Relaxed structures: CrV2WN4

In CrV2WN4, one N atom in 16 (next to 3 V and 3 W) was replaced by O or S. All runs used one cell of 32 atoms, in which the atoms and the lattice relaxed.

CrV2WN4 (P-6m2), relaxed in r2SCAN:
{"group": "P-6m2", "cell": {"a": 2.769, "c": 10.655}, "sites": [["Cr", "1a", 0, 0, 0], ["N", "2h", "1/3", "2/3", 0.1203], ["N", "2h", "1/3", "2/3", 0.3686], ["V", "2g", 0, 0, 0.2407], ["W", "1b", 0, 0, 0.5]]}

CrV2WN4 (P-6m2), relaxed in r2SCAN+rVV10:
{"group": "P-6m2", "cell": {"a": 2.763, "c": 10.642}, "sites": [["Cr", "1a", 0, 0, 0], ["N", "2i", "2/3", "1/3", 0.1203], ["N", "2i", "2/3", "1/3", 0.3684], ["V", "2g", 0, 0, 0.2407], ["W", "1b", 0, 0, 0.5]]}

O substituting for N (next to 3 V and 3 W) in CrV2WN4 (P-6m2), 1 in 16, relaxed in r2SCAN:
{"group": "P3m1", "cell": {"a": 5.53, "c": 10.708}, "sites": [["Cr", "1c", "2/3", "1/3", 0.0003], ["Cr", "3d", 0.1666, 0.3333, 0.0002], ["N", "1a", 0, 0, 0.1197], ["N", "1a", 0, 0, 0.3684], ["N", "1a", 0, 0, 0.8794], ["N", "3d", 0.0001, 0.5, 0.8803], ["N", "3d", 0.0001, 0.5001, 0.6314], ["N", "3d", 0.0007, 0.5003, 0.367], ["N", "3d", 0.5, 0.0001, 0.12], ["O", "1a", 0, 0, 0.6367], ["V", "1c", "2/3", "1/3", 0.2404], ["V", "1c", "2/3", "1/3", 0.7594], ["V", "3d", 0.1668, 0.3336, 0.2402], ["V", "3d", 0.1691, 0.3382, 0.7615], ["W", "1c", "2/3", "1/3", 0.4999], ["W", "3d", 0.1685, 0.3369, 0.4981]]}

O substituting for N (next to 3 V and 3 W) in CrV2WN4 (P-6m2), 1 in 16, relaxed in PBEsol:
{"group": "P3m1", "cell": {"a": 5.495, "c": 10.667}, "sites": [["Cr", "1c", "2/3", "1/3", 0.0001], ["Cr", "3d", 0.1666, 0.3332, 0.0003], ["N", "1a", 0, 0, 0.1196], ["N", "1a", 0, 0, 0.367], ["N", "1a", 0, 0, 0.8798], ["N", "3d", 0.0002, 0.5001, 0.8802], ["N", "3d", 0.0002, 0.5001, 0.6323], ["N", "3d", 0.0008, 0.5004, 0.366], ["N", "3d", 0.5001, 0.0001, 0.1199], ["O", "1a", 0, 0, 0.6393], ["V", "1c", "2/3", "1/3", 0.2407], ["V", "1c", "2/3", "1/3", 0.7591], ["V", "3d", 0.1668, 0.3336, 0.2405], ["V", "3d", 0.1688, 0.3375, 0.7609], ["W", "1c", "2/3", "1/3", 0.4999], ["W", "3d", 0.1679, 0.3359, 0.498]]}

O substituting for N (next to 3 V and 3 W) in CrV2WN4 (P-6m2), 1 in 16, relaxed in r2SCAN+rVV10:
{"group": "P3m1", "cell": {"a": 5.517, "c": 10.695}, "sites": [["Cr", "1c", "2/3", "1/3", 0.0003], ["Cr", "3d", 0.1667, 0.3333, 0.0002], ["N", "1a", 0, 0, 0.1196], ["N", "1a", 0, 0, 0.368], ["N", "1a", 0, 0, 0.8794], ["N", "3d", 0.0001, 0.5, 0.8803], ["N", "3d", 0.0001, 0.5001, 0.6317], ["N", "3d", 0.0007, 0.5003, 0.3668], ["N", "3d", 0.5, 0.0001, 0.12], ["O", "1a", 0, 0, 0.6369], ["V", "1c", "2/3", "1/3", 0.2404], ["V", "1c", "2/3", "1/3", 0.7594], ["V", "3d", 0.1668, 0.3335, 0.2403], ["V", "3d", 0.169, 0.3381, 0.7613], ["W", "1c", "2/3", "1/3", 0.4999], ["W", "3d", 0.1684, 0.3367, 0.4981]]}

S substituting for N (next to 3 V and 3 W) in CrV2WN4 (P-6m2), 1 in 16, relaxed in r2SCAN:
{"group": "P3m1", "cell": {"a": 5.593, "c": 10.773}, "sites": [["Cr", "1c", "2/3", "1/3", 0.0008], ["Cr", "3d", 0.1655, 0.3311, 0.002], ["N", "1a", 0, 0, 0.1227], ["N", "1a", 0, 0, 0.3665], ["N", "1a", 0, 0, 0.89], ["N", "3d", 0.0001, 0.5, 0.1198], ["N", "3d", 0.002, 0.501, 0.6277], ["N", "3d", 0.5017, 0.0034, 0.3639], ["N", "3d", 0.502, 0.0039, 0.8817], ["S", "1a", 0, 0, 0.6427], ["V", "1c", "2/3", "1/3", 0.239], ["V", "1c", "2/3", "1/3", 0.7597], ["V", "3d", 0.1665, 0.3331, 0.2392], ["V", "3d", 0.1769, 0.3538, 0.7656], ["W", "1c", "2/3", "1/3", 0.4974], ["W", "3d", 0.1711, 0.3422, 0.4939]]}

S substituting for N (next to 3 V and 3 W) in CrV2WN4 (P-6m2), 1 in 16, relaxed in PBEsol:
{"group": "P3m1", "cell": {"a": 5.557, "c": 10.731}, "sites": [["Cr", "1c", "2/3", "1/3", 0.0008], ["Cr", "3d", 0.1656, 0.3312, 0.0019], ["N", "1a", 0, 0, 0.1221], ["N", "1a", 0, 0, 0.365], ["N", "1a", 0, 0, 0.8889], ["N", "3d", 0.0002, 0.5001, 0.1199], ["N", "3d", 0.0019, 0.501, 0.6293], ["N", "3d", 0.5017, 0.0035, 0.3628], ["N", "3d", 0.502, 0.004, 0.8822], ["S", "1a", 0, 0, 0.6427], ["V", "1c", "2/3", "1/3", 0.2392], ["V", "1c", "2/3", "1/3", 0.7593], ["V", "3d", 0.1666, 0.3331, 0.2395], ["V", "3d", 0.1769, 0.3538, 0.7653], ["W", "1c", "2/3", "1/3", 0.4977], ["W", "3d", 0.1712, 0.3423, 0.4938]]}

S substituting for N (next to 3 V and 3 W) in CrV2WN4 (P-6m2), 1 in 16, relaxed in r2SCAN+rVV10:
{"group": "P3m1", "cell": {"a": 5.58, "c": 10.761}, "sites": [["Cr", "1c", "2/3", "1/3", 0.0008], ["Cr", "3d", 0.1656, 0.3313, 0.002], ["N", "1a", 0, 0, 0.1225], ["N", "1a", 0, 0, 0.3662], ["N", "1a", 0, 0, 0.8897], ["N", "3d", 0.0001, 0.5, 0.1198], ["N", "3d", 0.0019, 0.501, 0.6281], ["N", "3d", 0.5017, 0.0034, 0.3636], ["N", "3d", 0.502, 0.0039, 0.8819], ["S", "1a", 0, 0, 0.6426], ["V", "1c", "2/3", "1/3", 0.239], ["V", "1c", "2/3", "1/3", 0.7596], ["V", "3d", 0.1665, 0.3331, 0.2392], ["V", "3d", 0.1768, 0.3536, 0.7655], ["W", "1c", "2/3", "1/3", 0.4974], ["W", "3d", 0.1711, 0.3422, 0.4938]]}
